Ti6PdSn (P-3)

Ti6PdSn was built from Ti6PdSn (Pm-3) by rearranging the Pd and Sn atoms into a pattern of space group P-3.

How was it computed?
Structure relaxed by r2SCAN in our DFT code. Also run on that structure: the hybrid HSEsol (our DFT code). Relaxed separately: PBEsol (our DFT code) and the machine-learned potential PET-OMat-S.

Computing times, on virtual CPUs of a shared AMD EPYC server
Method | k-points | One run
r2SCAN (our DFT code) | 5×5×4 | 95 s on 2 CPUs
r2SCAN (GPAW) | 5×5×4 | not given
PBEsol (our DFT code) | 5×5×4 | 74 s on 1 CPU
r2SCAN+D3(BJ) (our DFT code) | 5×5×4 | 2 min on 2 CPUs
HSE06 (our DFT code) | 5×5×4 | 85 s on 16 CPUs
HSEsol (our DFT code) | 5×5×4 | 1.8 min on 16 CPUs
PET-OMat-S | n/a | under 1 s on 1 CPU
One run is the wall time to compute the 24-atom cell from scratch, at fixed geometry with those k-points, plus any analysis of its bands, orbitals and charges, which differs between methods.

HSEsol tends to make a metal's bands too wide and its moments too large, so a GGA is often nearer to measurement. HSEsol is HSE06's screened hybrid on PBEsol in place of PBE. The density of states is a broadened average over interpolated bands, and can be 20% or more from the value at the Fermi level itself.

Where are the atoms?
Trigonal, P-3 (No. 147), with a = 7.242 Å, c = 8.928 Å
Ti 6g (0.4095, 0.3317, 0.078), 6g (0.0090, 0.2559, 0.241), 6g (0.4256, 0.0900, 0.590)
Pd 2d (1/3, 2/3, 0.163), 1a (0, 0, 0)
Sn 1b (0, 0, 1/2), 2d (2/3, 1/3, 0.331)

What does the calculation predict?
Property | Method and value
Formation energy (eV/atom) | r2SCAN gives −0.357, PBEsol gives −0.388, PET-OMat-S gives −0.337
Volume per atom (Å³) | r2SCAN gives 16.90, PBEsol gives 16.41, PET-OMat-S gives 17.09
Bulk modulus (GPa) | PET-OMat-S gives 121
Density of states within 0.4 eV of E_F (states/eV per atom) | r2SCAN gives 1.08, HSEsol gives 0.66, PBEsol gives 1.15

It has no band gap in r2SCAN, and the states at the Fermi level are mainly Ti d. It has none in HSEsol either.

What is known of its stability?
At 0 K, PET-OMat-S finds no imaginary vibration at the zone centre.